Relaxed structures: PtPd

In PtPd, every Pd atom was replaced by Li or Ni. Each began in the structure of PtPd, and the atoms and the lattice relaxed within its symmetry.

PtPd (Pmmn), relaxed in PBEsol (VASP):
{"group": "Pmmn", "origin": 2, "cell": {"a": 2.748, "b": 3.893, "c": 5.509}, "sites": [["Pd", "2a", 0.25, 0.25, 0.8749], ["Pt", "2a", 0.25, 0.25, 0.3756]]}

PtPd (Pmmn), relaxed in SCAN+rVV10 (VASP):
{"group": "Pmmn", "origin": 2, "cell": {"a": 2.733, "b": 3.887, "c": 5.509}, "sites": [["Pd", "2a", 0.25, 0.25, 0.8742], ["Pt", "2a", 0.25, 0.25, 0.377]]}

PtLi (Pmmn), unstable to distortion according to a learned potential, relaxed in PBEsol (VASP) (doubtful):
{"group": "Pmmn", "origin": 2, "cell": {"a": 2.656, "b": 4.152, "c": 5.08}, "sites": [["Li", "2a", 0.25, 0.25, 0.8749], ["Pt", "2a", 0.25, 0.25, 0.3836]]}

PtLi (Pmmn), unstable to distortion according to a learned potential, relaxed in r2SCAN (VASP):
{"group": "Pmmn", "origin": 2, "cell": {"a": 2.667, "b": 4.189, "c": 5.069}, "sites": [["Li", "2a", 0.25, 0.25, 0.8725], ["Pt", "2a", 0.25, 0.25, 0.3802]]}

PtLi (Pmmn), unstable to distortion according to a learned potential, relaxed in SCAN+rVV10 (VASP):
{"group": "Pmmn", "origin": 2, "cell": {"a": 2.616, "b": 4.119, "c": 5.056}, "sites": [["Li", "2a", 0.25, 0.25, 0.8738], ["Pt", "2a", 0.25, 0.25, 0.3823]]}

PtLi (Pmmn), unstable to distortion according to a learned potential, relaxed in LDA (SIESTA):
{"group": "Pmmn", "origin": 2, "cell": {"a": 2.64, "b": 4.123, "c": 5.001}, "sites": [["Li", "2a", 0.25, 0.25, 0.8765], ["Pt", "2a", 0.25, 0.25, 0.3834]]}

PtNi (Pmmn), spin-polarized, relaxed in PBEsol (VASP):
{"group": "Pmmn", "origin": 2, "cell": {"a": 2.671, "b": 3.688, "c": 5.251}, "sites": [["Ni", "2a", 0.25, 0.25, 0.8786], ["Pt", "2a", 0.25, 0.25, 0.3568]]}

PtNi (Pmmn), spin-polarized, relaxed in r2SCAN (VASP):
{"group": "Pmmn", "origin": 2, "cell": {"a": 2.695, "b": 3.714, "c": 5.287}, "sites": [["Ni", "2a", 0.25, 0.25, 0.8773], ["Pt", "2a", 0.25, 0.25, 0.355]]}

PtLi (Pmmn), held on the lattice of PtPd, relaxed in PBEsol (VASP):
{"group": "Pmmn", "origin": 2, "cell": {"a": 2.748, "b": 3.893, "c": 5.509}, "sites": [["Li", "2a", 0.25, 0.25, 0.8648], ["Pt", "2a", 0.25, 0.25, 0.3807]]}

PtLi (Pmmn), held on the lattice of PtPd, relaxed in r2SCAN (VASP):
{"group": "Pmmn", "origin": 2, "cell": {"a": 2.768, "b": 3.925, "c": 5.563}, "sites": [["Li", "2a", 0.25, 0.25, 0.8606], ["Pt", "2a", 0.25, 0.25, 0.3787]]}

PtLi (Pmmn), held on the lattice of PtPd, relaxed in SCAN+rVV10 (VASP):
{"group": "Pmmn", "origin": 2, "cell": {"a": 2.733, "b": 3.887, "c": 5.509}, "sites": [["Li", "2a", 0.25, 0.25, 0.8635], ["Pt", "2a", 0.25, 0.25, 0.3813]]}

PtLi (Pmmn), held on the lattice of PtPd, relaxed in LDA (SIESTA):
{"group": "Pmmn", "origin": 2, "cell": {"a": 2.729, "b": 3.853, "c": 5.465}, "sites": [["Li", "2a", 0.25, 0.25, 0.867], ["Pt", "2a", 0.25, 0.25, 0.3793]]}
